PbCaV2O6 (P4/mmm)

PbCaV2O6 was derived from SrCaV2O6 (P4/mmm; itself made from SrVO3 by substitution) by replacing Sr by Pb.

We optimised the atoms and lattice with plane-wave PBE in VASP, keeping the symmetry. For comparison we relaxed it with the machine-learned potential SevenNet-0.

Computing times, on virtual CPUs of a shared server
Method | k-points | One run
PBE (VASP) | 9×9×5 | 3.2 min on 6 CPUs
SevenNet-0 | n/a | under 1 s on 1 CPU
One run is the wall time to compute the 10-atom cell from scratch, at fixed geometry with those k-points, plus any analysis of its bands, orbitals and charges, which differs between methods.

A machine-learned potential finds that this structure, once disturbed, distorts and gains at least 27 meV per atom. The density of states is a broadened average over interpolated bands, and can be 20% or more from the value at the Fermi level itself. PBE often misses the gap of magnetic compounds like this one. The spins were started parallel, and another order may lie lower.

Property | PBE | SevenNet-0
Formation energy (eV/atom) | −2.307 | n/a
Spin moment per atom (μB) | 0.07 | n/a
Volume per atom (Å³) | 11.44 | 11.82
Bulk modulus (GPa) | n/a | 151
Density of states at E_F (states/eV per atom) | 0.34 | n/a

It has no band gap in PBE, and the states at the Fermi level are mainly V d. With 12×12×6 k-points in place of 9×9×5, PBE converged to another spin state.

At 0 K, SevenNet-0 finds it unstable, with imaginary vibration at the zone centre (down to 80i cm⁻¹).

data_PbCaV2O6
_symmetry_space_group_name_H-M 'P4/mmm'
_symmetry_Int_Tables_number 123
_cell_length_a 3.85
_cell_length_b 3.85
_cell_length_c 7.718
_cell_angle_alpha 90
_cell_angle_beta 90
_cell_angle_gamma 90
loop_
_atom_site_label
_atom_site_fract_x
_atom_site_fract_y
_atom_site_fract_z
O1 0 0.5 0.2613
O2 0.5 0.5 0
O3 0.5 0.5 0.5
Ca1 0 0 0.5
V1 0.5 0.5 0.2576
Pb1 0 0 0